Relaxed structures: In3AlPAs3

In In3AlPAs3 at 2 GPa, every P atom was replaced by N or Sb. Each began in the structure of In3AlPAs3, and the atoms and the lattice relaxed at 2 GPa within its symmetry.

In3AlPAs3 (Pmm2), at 2 GPa, relaxed in r2SCAN (our DFT code):
{"group": "Pmm2", "cell": {"a": 4.153, "b": 4.167, "c": 11.793}, "sites": [["Al", "1c", 0.5, 0, 0.6191], ["As", "1a", 0, 0, 0.995], ["As", "1d", 0.5, 0.5, 0.2588], ["As", "1d", 0.5, 0.5, 0.7299], ["In", "1b", 0, 0.5, 0.391], ["In", "1b", 0, 0.5, 0.8633], ["In", "1c", 0.5, 0, 0.1272], ["P", "1a", 0, 0, 0.5158]]}

In3AlPAs3 (Pmm2), at 2 GPa, relaxed in r2SCAN+rVV10+SOC (our DFT code):
{"group": "Pmm2", "cell": {"a": 4.138, "b": 4.153, "c": 11.748}, "sites": [["Al", "1c", 0.5, 0, 0.6191], ["As", "1a", 0, 0, 0.995], ["As", "1d", 0.5, 0.5, 0.2587], ["As", "1d", 0.5, 0.5, 0.7301], ["In", "1b", 0, 0.5, 0.3909], ["In", "1b", 0, 0.5, 0.8634], ["In", "1c", 0.5, 0, 0.1272], ["P", "1a", 0, 0, 0.5157]]}

In3AlNAs3 (Pmm2), at 2 GPa, relaxed in r2SCAN (our DFT code):
{"group": "Pmm2", "cell": {"a": 3.915, "b": 4.09, "c": 11.123}, "sites": [["Al", "1c", 0.5, 0, 0.5831], ["As", "1a", 0, 0, 0.9908], ["As", "1d", 0.5, 0.5, 0.2809], ["As", "1d", 0.5, 0.5, 0.7003], ["In", "1b", 0, 0.5, 0.4314], ["In", "1b", 0, 0.5, 0.8497], ["In", "1c", 0.5, 0, 0.1406], ["N", "1a", 0, 0, 0.5232]]}

In3AlNAs3 (Pmm2), at 2 GPa, relaxed in PBEsol (our DFT code):
{"group": "Pmm2", "cell": {"a": 3.901, "b": 4.096, "c": 11.028}, "sites": [["Al", "1c", 0.5, 0, 0.5808], ["As", "1a", 0, 0, 0.9903], ["As", "1d", 0.5, 0.5, 0.2816], ["As", "1d", 0.5, 0.5, 0.6988], ["In", "1b", 0, 0.5, 0.4336], ["In", "1b", 0, 0.5, 0.8493], ["In", "1c", 0.5, 0, 0.1415], ["N", "1a", 0, 0, 0.5241]]}

In3AlNAs3 (Pmm2), at 2 GPa, relaxed in HSE06 (our DFT code):
{"group": "Pmm2", "cell": {"a": 3.919, "b": 4.087, "c": 11.087}, "sites": [["Al", "1c", 0.5, 0, 0.5822], ["As", "1a", 0, 0, 0.9911], ["As", "1d", 0.5, 0.5, 0.2816], ["As", "1d", 0.5, 0.5, 0.7003], ["In", "1b", 0, 0.5, 0.4318], ["In", "1b", 0, 0.5, 0.8495], ["In", "1c", 0.5, 0, 0.1408], ["N", "1a", 0, 0, 0.5226]]}

In3AlSbAs3 (Pmm2), at 2 GPa, relaxed in r2SCAN (our DFT code):
{"group": "Pmm2", "cell": {"a": 4.265, "b": 4.288, "c": 12.115}, "sites": [["Al", "1b", 0, 0.5, 0.3613], ["As", "1a", 0, 0, 0.0039], ["As", "1d", 0.5, 0.5, 0.2549], ["As", "1d", 0.5, 0.5, 0.7546], ["In", "1b", 0, 0.5, 0.8799], ["In", "1c", 0.5, 0, 0.1289], ["In", "1c", 0.5, 0, 0.6304], ["Sb", "1a", 0, 0, 0.4861]]}

In3AlSbAs3 (Pmm2), at 2 GPa, relaxed in PBEsol (our DFT code):
{"group": "Pmm2", "cell": {"a": 4.25, "b": 4.273, "c": 12.061}, "sites": [["Al", "1b", 0, 0.5, 0.3612], ["As", "1a", 0, 0, 0.0038], ["As", "1d", 0.5, 0.5, 0.2546], ["As", "1d", 0.5, 0.5, 0.7546], ["In", "1b", 0, 0.5, 0.8799], ["In", "1c", 0.5, 0, 0.1289], ["In", "1c", 0.5, 0, 0.6306], ["Sb", "1a", 0, 0, 0.4864]]}

In3AlSbAs3 (Pmm2), at 2 GPa, relaxed in r2SCAN+rVV10+SOC (our DFT code):
{"group": "Pmm2", "cell": {"a": 4.248, "b": 4.272, "c": 12.066}, "sites": [["Al", "1b", 0, 0.5, 0.3612], ["As", "1a", 0, 0, 0.0038], ["As", "1d", 0.5, 0.5, 0.2547], ["As", "1d", 0.5, 0.5, 0.7547], ["In", "1b", 0, 0.5, 0.8799], ["In", "1c", 0.5, 0, 0.1288], ["In", "1c", 0.5, 0, 0.6306], ["Sb", "1a", 0, 0, 0.4862]]}

In3AlSbAs3 (Pmm2), at 2 GPa, relaxed in HSE06 (our DFT code):
{"group": "Pmm2", "cell": {"a": 4.264, "b": 4.287, "c": 12.112}, "sites": [["Al", "1b", 0, 0.5, 0.3616], ["As", "1a", 0, 0, 0.0039], ["As", "1d", 0.5, 0.5, 0.2548], ["As", "1d", 0.5, 0.5, 0.7544], ["In", "1b", 0, 0.5, 0.8797], ["In", "1c", 0.5, 0, 0.129], ["In", "1c", 0.5, 0, 0.6302], ["Sb", "1a", 0, 0, 0.4863]]}

In3AlSbAs3 (Pmm2), at 2 GPa, relaxed in LDA (CP2K):
{"group": "Pmm2", "cell": {"a": 4.225, "b": 4.244, "c": 11.975}, "sites": [["Al", "1b", 0, 0.5, 0.3618], ["As", "1a", 0, 0, 0.0039], ["As", "1d", 0.5, 0.5, 0.2552], ["As", "1d", 0.5, 0.5, 0.7543], ["In", "1b", 0, 0.5, 0.8796], ["In", "1c", 0.5, 0, 0.129], ["In", "1c", 0.5, 0, 0.6299], ["Sb", "1a", 0, 0, 0.4862]]}
